Relaxed structures: Ag2GaAlO4

In Ag2GaAlO4, one Ga atom in 4 was replaced by Si or Zn. All runs used one cell of 32 atoms, in which the atoms and the lattice relaxed.

Ag2GaAlO4 (I-4), relaxed in r2SCAN+rVV10:
{"group": "I-4", "cell": {"a": 5.033, "c": 8.165}, "sites": [["Ag", "2a", 0, 0, 0], ["Ag", "2d", 0, 0.5, 0.75], ["Al", "2c", 0, 0.5, 0.25], ["Ga", "2b", 0, 0, 0.5], ["O", "8g", 0.1545, 0.2563, 0.3715]]}

Si substituting for Ga in Ag2GaAlO4 (I-4), 1 in 4, relaxed in r2SCAN:
{"group": "I-4", "cell": {"a": 7.155, "c": 16.253}, "sites": [["Ag", "4e", 0, 0, 0.2438], ["Ag", "4f", 0, 0.5, 0.0027], ["Ag", "8g", 0.2383, 0.2488, 0.1282], ["Al", "8g", 0.2373, 0.7498, 0.6227], ["Ga", "2a", 0, 0, 0], ["Ga", "2c", 0, 0.5, 0.25], ["Ga", "2d", 0, 0.5, 0.75], ["O", "8g", 0.0408, 0.707, 0.6848], ["O", "8g", 0.054, 0.2101, 0.9386], ["O", "8g", 0.0588, 0.1771, 0.4422], ["O", "8g", 0.0648, 0.6952, 0.1818], ["Si", "2b", 0, 0, 0.5]]}

Si substituting for Ga in Ag2GaAlO4 (I-4), 1 in 4, relaxed in PBEsol:
{"group": "I-4", "cell": {"a": 7.082, "c": 16.411}, "sites": [["Ag", "4e", 0, 0, 0.2434], ["Ag", "4f", 0, 0.5, 0.0034], ["Ag", "8g", 0.2371, 0.2484, 0.1288], ["Al", "8g", 0.2368, 0.7494, 0.6227], ["Ga", "2a", 0, 0, 0], ["Ga", "2c", 0, 0.5, 0.25], ["Ga", "2d", 0, 0.5, 0.75], ["O", "8g", 0.0369, 0.7099, 0.6847], ["O", "8g", 0.0505, 0.2135, 0.9387], ["O", "8g", 0.0555, 0.1805, 0.4421], ["O", "8g", 0.0621, 0.6987, 0.1821], ["Si", "2b", 0, 0, 0.5]]}

Si substituting for Ga in Ag2GaAlO4 (I-4), 1 in 4, relaxed in r2SCAN+rVV10:
{"group": "I-4", "cell": {"a": 7.135, "c": 16.138}, "sites": [["Ag", "4e", 0, 0, 0.2435], ["Ag", "4f", 0, 0.5, 0.0038], ["Ag", "8g", 0.238, 0.2495, 0.1279], ["Al", "8g", 0.237, 0.7494, 0.6228], ["Ga", "2a", 0, 0, 0], ["Ga", "2c", 0, 0.5, 0.25], ["Ga", "2d", 0, 0.5, 0.75], ["O", "8g", 0.0395, 0.7079, 0.6848], ["O", "8g", 0.0529, 0.2112, 0.9387], ["O", "8g", 0.0578, 0.1781, 0.442], ["O", "8g", 0.0643, 0.6963, 0.1819], ["Si", "2b", 0, 0, 0.5]]}

Zn substituting for Ga in Ag2GaAlO4 (I-4), 1 in 4, spin-polarized, relaxed in r2SCAN:
{"group": "I-4", "cell": {"a": 7.096, "c": 16.61}, "sites": [["Ag", "4e", 0, 0, 0.2549], ["Ag", "4f", 0, 0.5, 0.006], ["Ag", "8g", 0.2428, 0.2437, 0.6176], ["Al", "8g", 0.2439, 0.7528, 0.1267], ["Ga", "2a", 0, 0, 0], ["Ga", "2c", 0, 0.5, 0.25], ["Ga", "2d", 0, 0.5, 0.75], ["O", "8g", 0.0445, 0.7105, 0.1877], ["O", "8g", 0.0467, 0.2044, 0.9345], ["O", "8g", 0.0529, 0.2184, 0.4335], ["O", "8g", 0.0533, 0.7028, 0.6851], ["Zn", "2b", 0, 0, 0.5]]}

Zn substituting for Ga in Ag2GaAlO4 (I-4), 1 in 4, spin-polarized, relaxed in PBEsol:
{"group": "I-4", "cell": {"a": 7.024, "c": 16.798}, "sites": [["Ag", "4e", 0, 0, 0.2553], ["Ag", "4f", 0, 0.5, 0.0085], ["Ag", "8g", 0.2438, 0.7555, 0.3848], ["Al", "8g", 0.2444, 0.7535, 0.1271], ["Ga", "2a", 0, 0, 0], ["Ga", "2c", 0, 0.5, 0.25], ["Ga", "2d", 0, 0.5, 0.75], ["O", "8g", 0.042, 0.7135, 0.188], ["O", "8g", 0.0434, 0.2071, 0.9342], ["O", "8g", 0.0486, 0.7053, 0.6848], ["O", "8g", 0.0514, 0.2187, 0.4332], ["Zn", "2b", 0, 0, 0.5]]}

Zn substituting for Ga in Ag2GaAlO4 (I-4), 1 in 4, spin-polarized, relaxed in r2SCAN+rVV10:
{"group": "I-4", "cell": {"a": 7.086, "c": 16.449}, "sites": [["Ag", "4e", 0, 0, 0.2563], ["Ag", "4f", 0, 0.5, 0.0048], ["Ag", "8g", 0.2429, 0.2431, 0.6176], ["Al", "8g", 0.2432, 0.7529, 0.1267], ["Ga", "2a", 0, 0, 0], ["Ga", "2c", 0, 0.5, 0.25], ["Ga", "2d", 0, 0.5, 0.75], ["O", "8g", 0.043, 0.7116, 0.1878], ["O", "8g", 0.0454, 0.2049, 0.9343], ["O", "8g", 0.0529, 0.2193, 0.4338], ["O", "8g", 0.0532, 0.7034, 0.6851], ["Zn", "2b", 0, 0, 0.5]]}
